Ru3Ni (Pmm2)

Ru3Ni was built from Ru3Co (Pmm2; itself made from Ru by substitution) by replacing Co by Ni.

Structure relaxed by r2SCAN in the program VASP. Relaxed separately: PBEsol (VASP) and the machine-learned potential MACE-MPA-0.

Computing times, on virtual CPUs of a shared Intel Xeon server
Method | k-points | One run
r2SCAN (VASP) | 15×10×9 | 2.5 min on 6 CPUs
PBEsol (VASP) | 15×10×9 | 2.7 min on 1 CPU
LAK (VASP) | 15×10×9 | 9.3 min on 2 CPUs
MACE-MPA-0 | n/a | under 1 s on 1 CPU
One run is the wall time to compute the 4-atom cell from scratch, at fixed geometry with those k-points, plus any analysis of its bands, orbitals and charges, which differs between methods.

The properties listed below are for a state with no moment on Ni. The Fermi velocity is from interpolated bands, which at times puts it 10 to 20% too low. The density of states is a broadened average over interpolated bands, and can be 20% or more from the value at the Fermi level itself.

Property | r2SCAN | PBEsol | MACE-MPA-0
Formation energy (eV/atom) | 0.103 | 0.089 | 0.091
Volume per atom (Å³) | 12.90 | 12.69 | 13.19
Bulk modulus (GPa) | n/a | 318 | 297
Density of states at E_F (states/eV per atom) | 0.98 | 1.00 | n/a
Shear modulus (GPa) | n/a | 153 | 146
Debye temperature from elasticity (K) | n/a | 512 | 502
Highest phonon at Γ (cm⁻¹) | n/a | 265 | 203
Mean Fermi velocity (10⁵ m/s) | 3.6 | 3.6 | n/a

It has no band gap in r2SCAN, and the states at the Fermi level are mainly Ru d and Ni d.

At 0 K, PBEsol finds no imaginary vibration at the zone centre. In r2SCAN it is unstable against its elements.

data_Ru3Ni
_symmetry_space_group_name_H-M 'Pmm2'
_symmetry_Int_Tables_number 25
_cell_length_a 2.695
_cell_length_b 4.182
_cell_length_c 4.578
_cell_angle_alpha 90
_cell_angle_beta 90
_cell_angle_gamma 90
loop_
_atom_site_label
_atom_site_fract_x
_atom_site_fract_y
_atom_site_fract_z
Ni1 0 0 0.8327
Ru1 0.5 0.5 0.6756
Ru2 0 0.5 0.157
Ru3 0.5 0 0.3347